Relaxed structures: Ga8N5P3

In Ga8N5P3, one N atom in 15 (site 1 of 5) was replaced by C, As or Se. All runs used one cell of 48 atoms, in which the atoms and the lattice relaxed.

Ga8N5P3 (P3m1), relaxed in r2SCAN+D4:
{"group": "P3m1", "cell": {"a": 3.418, "c": 22.486}, "sites": [["Ga", "1a", 0, 0, 0.1317], ["Ga", "1a", 0, 0, 0.3536], ["Ga", "1a", 0, 0, 0.6125], ["Ga", "1a", 0, 0, 0.9096], ["Ga", "1c", "2/3", "1/3", 0.0209], ["Ga", "1c", "2/3", "1/3", 0.2426], ["Ga", "1c", "2/3", "1/3", 0.465], ["Ga", "1c", "2/3", "1/3", 0.7601], ["N", "1a", 0, 0, 0.0451], ["N", "1a", 0, 0, 0.2672], ["N", "1c", "2/3", "1/3", 0.1561], ["N", "1c", "2/3", "1/3", 0.3782], ["N", "1c", "2/3", "1/3", 0.9342], ["P", "1a", 0, 0, 0.5102], ["P", "1a", 0, 0, 0.8052], ["P", "1c", "2/3", "1/3", 0.6576]]}

C substituting for N (site 1 of 5) in Ga8N5P3 (P3m1), 1 in 15, relaxed in r2SCAN:
{"group": "P31m", "cell": {"a": 5.912, "c": 22.844}, "sites": [["C", "1a", 0, 0, 0.9336], ["Ga", "1a", 0, 0, 0.0202], ["Ga", "1a", 0, 0, 0.242], ["Ga", "1a", 0, 0, 0.463], ["Ga", "1a", 0, 0, 0.7612], ["Ga", "2b", "1/3", "2/3", 0.0214], ["Ga", "2b", "1/3", "2/3", 0.2422], ["Ga", "2b", "1/3", "2/3", 0.4636], ["Ga", "2b", "1/3", "2/3", 0.7564], ["Ga", "3c", 0, 0.6658, 0.1318], ["Ga", "3c", 0, 0.6666, 0.3527], ["Ga", "3c", 0, 0.6686, 0.9137], ["Ga", "3c", 0, 0.6705, 0.6104], ["N", "1a", 0, 0, 0.1573], ["N", "1a", 0, 0, 0.3784], ["N", "2b", "1/3", "2/3", 0.1577], ["N", "2b", "1/3", "2/3", 0.3787], ["N", "2b", "1/3", "2/3", 0.9351], ["N", "3c", 0, 0.6632, 0.0472], ["N", "3c", 0, 0.6667, 0.2681], ["P", "1a", 0, 0, 0.6583], ["P", "2b", "1/3", "2/3", 0.655], ["P", "3c", 0, 0.6598, 0.8051], ["P", "3c", 0, 0.6676, 0.5095]]}

C substituting for N (site 1 of 5) in Ga8N5P3 (P3m1), 1 in 15, relaxed in PBEsol:
{"group": "P31m", "cell": {"a": 5.895, "c": 22.858}, "sites": [["C", "1a", 0, 0, 0.9334], ["Ga", "1a", 0, 0, 0.02], ["Ga", "1a", 0, 0, 0.242], ["Ga", "1a", 0, 0, 0.4626], ["Ga", "1a", 0, 0, 0.7622], ["Ga", "2b", "1/3", "2/3", 0.0214], ["Ga", "2b", "1/3", "2/3", 0.2422], ["Ga", "2b", "1/3", "2/3", 0.4634], ["Ga", "2b", "1/3", "2/3", 0.7561], ["Ga", "3c", 0, 0.6659, 0.1317], ["Ga", "3c", 0, 0.6665, 0.3526], ["Ga", "3c", 0, 0.6683, 0.9138], ["Ga", "3c", 0, 0.6719, 0.6103], ["N", "1a", 0, 0, 0.1572], ["N", "1a", 0, 0, 0.378], ["N", "2b", "1/3", "2/3", 0.1576], ["N", "2b", "1/3", "2/3", 0.3786], ["N", "2b", "1/3", "2/3", 0.9351], ["N", "3c", 0, 0.6636, 0.047], ["N", "3c", 0, 0.6667, 0.268], ["P", "1a", 0, 0, 0.6595], ["P", "2b", "1/3", "2/3", 0.6551], ["P", "3c", 0, 0.6582, 0.8058], ["P", "3c", 0, 0.668, 0.5097]]}

C substituting for N (site 1 of 5) in Ga8N5P3 (P3m1), 1 in 15, relaxed in r2SCAN+D4:
{"group": "P31m", "cell": {"a": 5.888, "c": 22.771}, "sites": [["C", "1a", 0, 0, 0.9334], ["Ga", "1a", 0, 0, 0.0202], ["Ga", "1a", 0, 0, 0.242], ["Ga", "1a", 0, 0, 0.4629], ["Ga", "1a", 0, 0, 0.7614], ["Ga", "2b", "1/3", "2/3", 0.0215], ["Ga", "2b", "1/3", "2/3", 0.2422], ["Ga", "2b", "1/3", "2/3", 0.4635], ["Ga", "2b", "1/3", "2/3", 0.7563], ["Ga", "3c", 0, 0.6658, 0.1318], ["Ga", "3c", 0, 0.6666, 0.3527], ["Ga", "3c", 0, 0.6683, 0.9137], ["Ga", "3c", 0, 0.6708, 0.6104], ["N", "1a", 0, 0, 0.1572], ["N", "1a", 0, 0, 0.3782], ["N", "2b", "1/3", "2/3", 0.1577], ["N", "2b", "1/3", "2/3", 0.3786], ["N", "2b", "1/3", "2/3", 0.9351], ["N", "3c", 0, 0.6633, 0.0471], ["N", "3c", 0, 0.6667, 0.2681], ["P", "1a", 0, 0, 0.6587], ["P", "2b", "1/3", "2/3", 0.6551], ["P", "3c", 0, 0.6595, 0.8054], ["P", "3c", 0, 0.6677, 0.5096]]}

C substituting for N (site 1 of 5) in Ga8N5P3 (P3m1), 1 in 15, relaxed in HSE06:
{"group": "P31m", "cell": {"a": 5.918, "c": 22.813}, "sites": [["C", "1a", 0, 0, 0.9337], ["Ga", "1a", 0, 0, 0.0202], ["Ga", "1a", 0, 0, 0.2423], ["Ga", "1a", 0, 0, 0.4633], ["Ga", "1a", 0, 0, 0.7612], ["Ga", "2b", "1/3", "2/3", 0.0214], ["Ga", "2b", "1/3", "2/3", 0.2425], ["Ga", "2b", "1/3", "2/3", 0.464], ["Ga", "2b", "1/3", "2/3", 0.756], ["Ga", "3c", 0, 0.6657, 0.1319], ["Ga", "3c", 0, 0.6666, 0.3529], ["Ga", "3c", 0, 0.6685, 0.9136], ["Ga", "3c", 0, 0.6708, 0.6102], ["N", "1a", 0, 0, 0.1576], ["N", "1a", 0, 0, 0.378], ["N", "2b", "1/3", "2/3", 0.1581], ["N", "2b", "1/3", "2/3", 0.3784], ["N", "2b", "1/3", "2/3", 0.9354], ["N", "3c", 0, 0.663, 0.0475], ["N", "3c", 0, 0.6667, 0.2682], ["P", "1a", 0, 0, 0.6582], ["P", "2b", "1/3", "2/3", 0.6546], ["P", "3c", 0, 0.6594, 0.805], ["P", "3c", 0, 0.6677, 0.5089]]}

As substituting for N (site 1 of 5) in Ga8N5P3 (P3m1), 1 in 15, relaxed in r2SCAN:
{"group": "P31m", "cell": {"a": 6.006, "c": 22.725}, "sites": [["As", "1a", 0, 0, 0.9283], ["Ga", "1a", 0, 0, 0.0316], ["Ga", "1a", 0, 0, 0.2441], ["Ga", "1a", 0, 0, 0.4638], ["Ga", "1a", 0, 0, 0.7664], ["Ga", "2b", "1/3", "2/3", 0.0231], ["Ga", "2b", "1/3", "2/3", 0.2453], ["Ga", "2b", "1/3", "2/3", 0.4655], ["Ga", "2b", "1/3", "2/3", 0.7521], ["Ga", "3c", 0, 0.6114, 0.9041], ["Ga", "3c", 0, 0.6607, 0.1354], ["Ga", "3c", 0, 0.6668, 0.3546], ["Ga", "3c", 0, 0.677, 0.6109], ["N", "1a", 0, 0, 0.1578], ["N", "1a", 0, 0, 0.378], ["N", "2b", "1/3", "2/3", 0.1599], ["N", "2b", "1/3", "2/3", 0.379], ["N", "2b", "1/3", "2/3", 0.9349], ["N", "3c", 0, 0.6592, 0.0497], ["N", "3c", 0, 0.667, 0.2689], ["P", "1a", 0, 0, 0.6608], ["P", "2b", "1/3", "2/3", 0.651], ["P", "3c", 0, 0.6497, 0.8001], ["P", "3c", 0, 0.6693, 0.5088]]}

As substituting for N (site 1 of 5) in Ga8N5P3 (P3m1), 1 in 15, relaxed in PBEsol:
{"group": "P31m", "cell": {"a": 5.989, "c": 22.737}, "sites": [["As", "1a", 0, 0, 0.9275], ["Ga", "1a", 0, 0, 0.0313], ["Ga", "1a", 0, 0, 0.2442], ["Ga", "1a", 0, 0, 0.4629], ["Ga", "1a", 0, 0, 0.7682], ["Ga", "2b", "1/3", "2/3", 0.0236], ["Ga", "2b", "1/3", "2/3", 0.2452], ["Ga", "2b", "1/3", "2/3", 0.4651], ["Ga", "2b", "1/3", "2/3", 0.7512], ["Ga", "3c", 0, 0.609, 0.9045], ["Ga", "3c", 0, 0.6615, 0.1354], ["Ga", "3c", 0, 0.6664, 0.3544], ["Ga", "3c", 0, 0.6799, 0.6106], ["N", "1a", 0, 0, 0.1578], ["N", "1a", 0, 0, 0.3776], ["N", "2b", "1/3", "2/3", 0.1597], ["N", "2b", "1/3", "2/3", 0.379], ["N", "2b", "1/3", "2/3", 0.9353], ["N", "3c", 0, 0.6599, 0.0495], ["N", "3c", 0, 0.6667, 0.2687], ["P", "1a", 0, 0, 0.6627], ["P", "2b", "1/3", "2/3", 0.6506], ["P", "3c", 0, 0.6468, 0.8007], ["P", "3c", 0, 0.6701, 0.509]]}

As substituting for N (site 1 of 5) in Ga8N5P3 (P3m1), 1 in 15, relaxed in r2SCAN+D4:
{"group": "P31m", "cell": {"a": 5.981, "c": 22.648}, "sites": [["As", "1a", 0, 0, 0.9281], ["Ga", "1a", 0, 0, 0.0316], ["Ga", "1a", 0, 0, 0.2441], ["Ga", "1a", 0, 0, 0.4636], ["Ga", "1a", 0, 0, 0.7668], ["Ga", "2b", "1/3", "2/3", 0.0232], ["Ga", "2b", "1/3", "2/3", 0.2453], ["Ga", "2b", "1/3", "2/3", 0.4654], ["Ga", "2b", "1/3", "2/3", 0.7519], ["Ga", "3c", 0, 0.6109, 0.9042], ["Ga", "3c", 0, 0.6609, 0.1354], ["Ga", "3c", 0, 0.6667, 0.3546], ["Ga", "3c", 0, 0.6778, 0.6108], ["N", "1a", 0, 0, 0.1577], ["N", "1a", 0, 0, 0.3778], ["N", "2b", "1/3", "2/3", 0.1598], ["N", "2b", "1/3", "2/3", 0.3789], ["N", "2b", "1/3", "2/3", 0.935], ["N", "3c", 0, 0.6593, 0.0496], ["N", "3c", 0, 0.6669, 0.2688], ["P", "1a", 0, 0, 0.6614], ["P", "2b", "1/3", "2/3", 0.6509], ["P", "3c", 0, 0.6491, 0.8003], ["P", "3c", 0, 0.6695, 0.5089]]}

As substituting for N (site 1 of 5) in Ga8N5P3 (P3m1), 1 in 15, relaxed in HISS:
{"group": "P31m", "cell": {"a": 5.971, "c": 22.525}, "sites": [["As", "1a", 0, 0, 0.9279], ["Ga", "1a", 0, 0, 0.0309], ["Ga", "1a", 0, 0, 0.2444], ["Ga", "1a", 0, 0, 0.464], ["Ga", "1a", 0, 0, 0.7676], ["Ga", "2b", "1/3", "2/3", 0.0227], ["Ga", "2b", "1/3", "2/3", 0.2455], ["Ga", "2b", "1/3", "2/3", 0.4661], ["Ga", "2b", "1/3", "2/3", 0.752], ["Ga", "3c", 0, 0.6104, 0.9036], ["Ga", "3c", 0, 0.6609, 0.1354], ["Ga", "3c", 0, 0.6666, 0.3546], ["Ga", "3c", 0, 0.6779, 0.6115], ["N", "1a", 0, 0, 0.1583], ["N", "1a", 0, 0, 0.3775], ["N", "2b", "1/3", "2/3", 0.1602], ["N", "2b", "1/3", "2/3", 0.3787], ["N", "2b", "1/3", "2/3", 0.935], ["N", "3c", 0, 0.6594, 0.05], ["N", "3c", 0, 0.6668, 0.2689], ["P", "1a", 0, 0, 0.6614], ["P", "2b", "1/3", "2/3", 0.6504], ["P", "3c", 0, 0.6489, 0.8001], ["P", "3c", 0, 0.6697, 0.5084]]}

Se substituting for N (site 1 of 5) in Ga8N5P3 (P3m1), 1 in 15, relaxed in r2SCAN:
{"group": "P31m", "cell": {"a": 6.029, "c": 22.654}, "sites": [["Ga", "1a", 0, 0, 0.0384], ["Ga", "1a", 0, 0, 0.2442], ["Ga", "1a", 0, 0, 0.4635], ["Ga", "1a", 0, 0, 0.7644], ["Ga", "2b", "1/3", "2/3", 0.025], ["Ga", "2b", "1/3", "2/3", 0.2458], ["Ga", "2b", "1/3", "2/3", 0.4648], ["Ga", "2b", "1/3", "2/3", 0.7527], ["Ga", "3c", 0, 0.5996, 0.9032], ["Ga", "3c", 0, 0.6592, 0.1365], ["Ga", "3c", 0, 0.667, 0.3544], ["Ga", "3c", 0, 0.6753, 0.6106], ["N", "1a", 0, 0, 0.1563], ["N", "1a", 0, 0, 0.3775], ["N", "2b", "1/3", "2/3", 0.1592], ["N", "2b", "1/3", "2/3", 0.3783], ["N", "2b", "1/3", "2/3", 0.9352], ["N", "3c", 0, 0.6617, 0.0493], ["N", "3c", 0, 0.6672, 0.2678], ["P", "1a", 0, 0, 0.6597], ["P", "2b", "1/3", "2/3", 0.6513], ["P", "3c", 0, 0.6531, 0.8003], ["P", "3c", 0, 0.6688, 0.5083], ["Se", "1a", 0, 0, 0.9301]]}

Se substituting for N (site 1 of 5) in Ga8N5P3 (P3m1), 1 in 15, relaxed in PBEsol:
{"group": "P31m", "cell": {"a": 6.011, "c": 22.663}, "sites": [["Ga", "1a", 0, 0, 0.0375], ["Ga", "1a", 0, 0, 0.2442], ["Ga", "1a", 0, 0, 0.4628], ["Ga", "1a", 0, 0, 0.7662], ["Ga", "2b", "1/3", "2/3", 0.0252], ["Ga", "2b", "1/3", "2/3", 0.2456], ["Ga", "2b", "1/3", "2/3", 0.4647], ["Ga", "2b", "1/3", "2/3", 0.752], ["Ga", "3c", 0, 0.5972, 0.9033], ["Ga", "3c", 0, 0.66, 0.1365], ["Ga", "3c", 0, 0.6667, 0.3544], ["Ga", "3c", 0, 0.6783, 0.6105], ["N", "1a", 0, 0, 0.1563], ["N", "1a", 0, 0, 0.3771], ["N", "2b", "1/3", "2/3", 0.159], ["N", "2b", "1/3", "2/3", 0.3782], ["N", "2b", "1/3", "2/3", 0.9357], ["N", "3c", 0, 0.662, 0.0491], ["N", "3c", 0, 0.667, 0.2677], ["P", "1a", 0, 0, 0.6617], ["P", "2b", "1/3", "2/3", 0.6509], ["P", "3c", 0, 0.6506, 0.8007], ["P", "3c", 0, 0.6696, 0.5085], ["Se", "1a", 0, 0, 0.9292]]}

Se substituting for N (site 1 of 5) in Ga8N5P3 (P3m1), 1 in 15, relaxed in r2SCAN+D4:
{"group": "P31m", "cell": {"a": 6.004, "c": 22.574}, "sites": [["Ga", "1a", 0, 0, 0.0383], ["Ga", "1a", 0, 0, 0.2442], ["Ga", "1a", 0, 0, 0.4632], ["Ga", "1a", 0, 0, 0.7648], ["Ga", "2b", "1/3", "2/3", 0.0251], ["Ga", "2b", "1/3", "2/3", 0.2458], ["Ga", "2b", "1/3", "2/3", 0.4647], ["Ga", "2b", "1/3", "2/3", 0.7525], ["Ga", "3c", 0, 0.599, 0.9033], ["Ga", "3c", 0, 0.6594, 0.1366], ["Ga", "3c", 0, 0.667, 0.3544], ["Ga", "3c", 0, 0.676, 0.6105], ["N", "1a", 0, 0, 0.1562], ["N", "1a", 0, 0, 0.3773], ["N", "2b", "1/3", "2/3", 0.1591], ["N", "2b", "1/3", "2/3", 0.3781], ["N", "2b", "1/3", "2/3", 0.9354], ["N", "3c", 0, 0.6617, 0.0493], ["N", "3c", 0, 0.6672, 0.2677], ["P", "1a", 0, 0, 0.6602], ["P", "2b", "1/3", "2/3", 0.6513], ["P", "3c", 0, 0.6526, 0.8005], ["P", "3c", 0, 0.669, 0.5084], ["Se", "1a", 0, 0, 0.93]]}

Se substituting for N (site 1 of 5) in Ga8N5P3 (P3m1), 1 in 15, relaxed in HSE06:
{"group": "P31m", "cell": {"a": 6.023, "c": 22.694}, "sites": [["Ga", "1a", 0, 0, 0.0374], ["Ga", "1a", 0, 0, 0.2442], ["Ga", "1a", 0, 0, 0.4626], ["Ga", "1a", 0, 0, 0.7653], ["Ga", "2b", "1/3", "2/3", 0.0251], ["Ga", "2b", "1/3", "2/3", 0.2456], ["Ga", "2b", "1/3", "2/3", 0.464], ["Ga", "2b", "1/3", "2/3", 0.7528], ["Ga", "3c", 0, 0.5963, 0.9036], ["Ga", "3c", 0, 0.66, 0.1367], ["Ga", "3c", 0, 0.6669, 0.354], ["Ga", "3c", 0, 0.676, 0.6104], ["N", "1a", 0, 0, 0.1566], ["N", "1a", 0, 0, 0.3768], ["N", "2b", "1/3", "2/3", 0.1592], ["N", "2b", "1/3", "2/3", 0.3776], ["N", "2b", "1/3", "2/3", 0.9362], ["N", "3c", 0, 0.6625, 0.0498], ["N", "3c", 0, 0.6672, 0.2676], ["P", "1a", 0, 0, 0.6602], ["P", "2b", "1/3", "2/3", 0.6514], ["P", "3c", 0, 0.6523, 0.8012], ["P", "3c", 0, 0.669, 0.5079], ["Se", "1a", 0, 0, 0.9299]]}
